Orthorhombic CaMgGe4O10 from first principles

This crystal was modelled from CaGe2O5 (Pbam) by replacing 50% of the Ca by Mg in an ordered pattern.

Structure relaxed by r2SCAN in the program VASP. Also run on that structure: the hybrid HSE06 (VASP). Relaxed separately: PBEsol (VASP) and the machine-learned potential SevenNet-0.

Computing times, on virtual CPUs of a shared Intel Xeon server
Method | k-points | One run
r2SCAN (VASP) | 3×3×4 | not given
r2SCAN (GPAW) | 3×3×4 | 26 min on 16 CPUs
PBEsol (VASP) | 3×3×4 | not given
r2SCAN+rVV10 (VASP) | 3×3×4 | not given
OFR2 (VASP) | 3×3×4 | not given
HSE06 (VASP) | 2×2×2 | not given
DD-RSH-CAM (VASP) | 2×2×2 | not given
SevenNet-0 | n/a | 1 s on 1 CPU
One run is the wall time to compute the 32-atom cell from scratch, at fixed geometry with those k-points, plus any analysis of its bands, orbitals and charges, which differs between methods. One run of DD-RSH-CAM (VASP) leaves out the run for its permittivity.

Band gap (eV): r2SCAN gives 3.49, HSE06 gives 4.67, PBEsol gives 2.79
Formation energy (eV/atom): r2SCAN gives −2.219, PBEsol gives −2.120, SevenNet-0 gives −2.022
Volume per atom (Å³): r2SCAN gives 10.51, PBEsol gives 10.53, SevenNet-0 gives 10.89
Harmonic-mean electron mass (m_e): r2SCAN gives 0.327, PBEsol gives 0.307

In r2SCAN the gap is direct; the valence edge is mainly O p; the conduction edge is mainly Ge s and O s. The hybrid DD-RSH-CAM in the program VASP disagrees on the band gap, giving 6.27 eV.

Its r2SCAN energy of mixing from CaGe2O5 and MgGe2O5 in the Pbam structure is +8 meV/atom.

Orthorhombic, Pmc21 (No. 26), with a = 5.676 Å, b = 7.334 Å, c = 8.078 Å
O 4c (0.288, 0.268, 0.010), 2a (0, 0.095, 0.561), 2a (0, 0.406, 0.429), 2b (1/2, 0.094, 0.579), 2b (1/2, 0.395, 0.415), 4c (0.258, 0.127, 0.296), 4c (0.256, 0.632, 0.202)
Ca 2a (0, 0.123, 0.844)
Mg 2a (0, 0.423, 0.159)
Ge 4c (0.245, 0.246, 0.496), 2b (1/2, 0.143, 0.150), 2b (1/2, 0.631, 0.355)

Ca has 8 O at 2.29 to 2.58 Å; Mg has 6 O at 2.14 to 2.32 Å.